Monoclinic KCdClBr2 from first principles

KCdClBr2 was modelled from RbCdClBr2 (P21/m) by replacing Rb by K.

Our DFT code relaxed the cell in r2SCAN, with our DFT code's soft PAW datasets, plane waves to 500 eV, Gaussian smearing of 0.02 eV. That geometry also served for the hybrid HSE06 (VASP). A copy was also relaxed with PBEsol (our DFT code).

Computing times, on virtual CPUs of a shared AMD EPYC server
Method | k-points | One run
r2SCAN (our DFT code) | 3×6×3 | 63 s on 1 CPU
PBEsol (our DFT code) | 3×6×3 | 28 s on 1 CPU
r2SCAN+D3(BJ)-ATM (our DFT code) | 3×6×3 | 30 s on 1 CPU
ωB97X (VASP) | 2×3×2 | not given
HSE06 (VASP) | 2×3×2 | not given
One run is the wall time to compute the 10-atom cell from scratch, at fixed geometry with those k-points, plus any analysis of its bands, orbitals and charges, which differs between methods.

The formation energy's elemental references include the Br2 molecule.

The crystal is monoclinic (P21/m). Its primitive cell in POSCAR format:
KCdClBr2
1.0
8.6307 0 0.0487
0 4.2211 0
-1.5644 0 8.4658
Cl Br K Cd
2 4 2 2
Direct
0.7905 0.75 0.4389
0.2095 0.25 0.5611
0.1336 0.75 0.9048
0.8664 0.25 0.0952
0.5539 0.75 0.8259
0.4461 0.25 0.1741
0.1362 0.75 0.3047
0.8638 0.25 0.6953
0.67 0.75 0.1518
0.33 0.25 0.8482

Property | r2SCAN | HSE06 | PBEsol
Band gap (eV) | 3.63 | 4.25 | 3.01
Formation energy (eV/atom) | −1.596 | n/a | −1.388
Volume per atom (Å³) | 30.87 | n/a | 30.16
Mean static permittivity | 8.4 | n/a | 8.6

In r2SCAN the gap is indirect; the valence edge is mainly Br p; the conduction edge is mainly Cd s and K s. ωB97X typically makes a semiconductor's gap 4.2 eV too wide. The hybrid ωB97X in the program VASP disagrees on the band gap, giving 8.83 eV. The machine-learned potential MACE-MPA-0 disagrees on the volume per atom, giving 33.96 Å³. TASK in the program GPAW has no result, as it didn't converge within the allowed steps.

At 0 K, r2SCAN finds no imaginary vibration at the zone centre.